Crystal record: Cd4S3O (Cm)

Cd4S3O was modelled from CdS (P63mc) by replacing 25% of the S by O in an ordered pattern.

How was it computed?
We optimised the atoms and lattice with plane-wave PBEsol in VASP, keeping the symmetry. We then ran the hybrid HSE06 (VASP) on the result. For comparison we relaxed it with the machine-learned potential PET-OMAD-S.

Computing times, on virtual CPUs of a shared Intel Xeon server
Method | k-points | One run
PBEsol (VASP) | 6×6×6 | 3.2 min on 1 CPU
r2SCAN (VASP) | 6×6×6 | 17 min on 1 CPU
HLE17 (VASP) | 6×6×6 | 9.8 min on 1 CPU
HSEsol (VASP) | 3×3×3 | 2.4 min on 12 CPUs
HSE06 (VASP) | 3×3×3 | 1.9 min on 12 CPUs
PET-OMAD-S | n/a | under 1 s on 1 CPU
One run is the wall time to compute the 8-atom cell from scratch, at fixed geometry with those k-points, plus any analysis of its bands, orbitals and charges, which differs between methods.

The formation energy's elemental references include the S8 molecule. The thermal expansion is from quasi-harmonic theory to first order, for the perfect crystal. Against 85 measured crystals, PBEsol's mean coefficient was typically 8% off in insulators and 12% in metals, mostly too low, and one time in ten a quarter off or more. The phonons were computed in supercells, with k-meshes of their own. The learned potential's expansion is only a rough guide: typically 10% off PBEsol's, and at times a third or more.

Where are the atoms?
The crystal is monoclinic (Cm). Its primitive cell in fractional coordinates:
a, b, c = 4.014, 6.899, 7.6 Å; α, β, γ = 116.97°, 105.31°, 90°
O 0.8121 0.1474 0.6242
S 0.3079 0.633 0.6158
S 0.075 0.7433 0.15
S 0.5521 0.2244 0.1042
Cd 0.9842 0.3302 0.9684
Cd 0.4998 0.8254 0.9996
Cd 0.271 0.9631 0.5421
Cd 0.7479 0.3833 0.4958

What does the calculation predict?
Property | PBEsol | HSE06 | PET-OMAD-S
Band gap (eV) | 0.20 | 1.33 | n/a
Formation energy (eV/atom) | −0.674 | n/a | n/a
Volume per atom (Å³) | 22.40 | n/a | 22.29
Mean linear thermal expansion coefficient at 300 K (10⁻⁶/K) | 2.25 | n/a | 4.62

The PBEsol gap is so narrow that the bands may be crossed or inverted.

What is known of its stability?
At 0 K, PBEsol finds no imaginary vibration at the zone centre. Its PBEsol energy of mixing from CdS and CdO in the P63mc structure is +48 meV/atom.